Tetragonal La2AgGaSb4 from first principles

This crystal was built from La2AgInSb4 (P-4m2; itself made from LaAgSb2 by substitution) by replacing In by Ga.

How was it computed?
PBE: plane-wave DFT (VASP), gave the structure
PET-OMAD-S: machine-learned potential, relaxed for itself
LAK: meta-GGA DFT (VASP), relaxed for itself

Computing times, on virtual CPUs of a shared server
Method | k-points | One run
PBE (VASP) | 9×9×4 | 2.3 min on 2 CPUs
LAK (VASP) | 9×9×4 | 4.6 min on 16 CPUs
PET-OMAD-S | n/a | under 1 s on 1 CPU
One run is the wall time to compute the 8-atom cell from scratch, at fixed geometry with those k-points, plus any analysis of its bands, orbitals and charges, which differs between methods.

A machine-learned potential finds that this structure, once disturbed, distorts and gains at least 17 meV per atom. The density of states is a broadened average over interpolated bands, and can be 20% or more from the value at the Fermi level itself.

Where are the atoms?
data_La2AgGaSb4
_symmetry_space_group_name_H-M 'P-4m2'
_symmetry_Int_Tables_number 115
_cell_length_a 4.464
_cell_length_b 4.464
_cell_length_c 10.979
_cell_angle_alpha 90
_cell_angle_beta 90
_cell_angle_gamma 90
loop_
_atom_site_label
_atom_site_fract_x
_atom_site_fract_y
_atom_site_fract_z
Ag1 0.5 0.5 0
Ga1 0 0 0
Sb1 0.5 0 0.1813
Sb2 0 0 0.5
Sb3 0.5 0.5 0.5
La1 0 0.5 0.2704

What does the calculation predict?
Formation energy (eV/atom): PBE gives −0.661, PET-OMAD-S gives −0.652
Volume per atom (Å³): PBE gives 27.35, PET-OMAD-S gives 25.43, LAK gives 29.12
Bulk modulus (GPa): PET-OMAD-S gives 59
Density of states at E_F (states/eV per atom): PBE gives 0.42, LAK gives 0.34

It has no band gap in PBE.

What is known of its stability?
At 0 K, PET-OMAD-S finds a vibration that is very soft or unstable.